Relaxed structures: WVCN

In WVCN at 4 GPa, every W atom was replaced by Nb or Ta. Each began in the structure of WVCN, and the atoms and the lattice relaxed at 4 GPa within its symmetry.

WVCN (Pmm2), at 4 GPa, relaxed in PBE (VASP):
{"group": "Pmm2", "cell": {"a": 2.763, "b": 2.843, "c": 4.878}, "sites": [["C", "1a", 0, 0, 0.1619], ["N", "1b", 0, 0.5, 0.6719], ["V", "1d", 0.5, 0.5, 0.0026], ["W", "1c", 0.5, 0, 0.4969]]}

NbVCN (Pmm2), at 4 GPa, relaxed in PBE (VASP):
{"group": "Pmm2", "cell": {"a": 2.763, "b": 2.903, "c": 4.985}, "sites": [["C", "1a", 0, 0, 0.1544], ["N", "1b", 0, 0.5, 0.6765], ["Nb", "1c", 0.5, 0, 0.5], ["V", "1d", 0.5, 0.5, 0.0025]]}

TaVCN (Pmm2), at 4 GPa, relaxed in PBE (VASP):
{"group": "Pmm2", "cell": {"a": 2.776, "b": 2.902, "c": 4.984}, "sites": [["C", "1a", 0, 0, 0.1562], ["N", "1b", 0, 0.5, 0.6741], ["Ta", "1c", 0.5, 0, 0.4986], ["V", "1d", 0.5, 0.5, 0.0045]]}
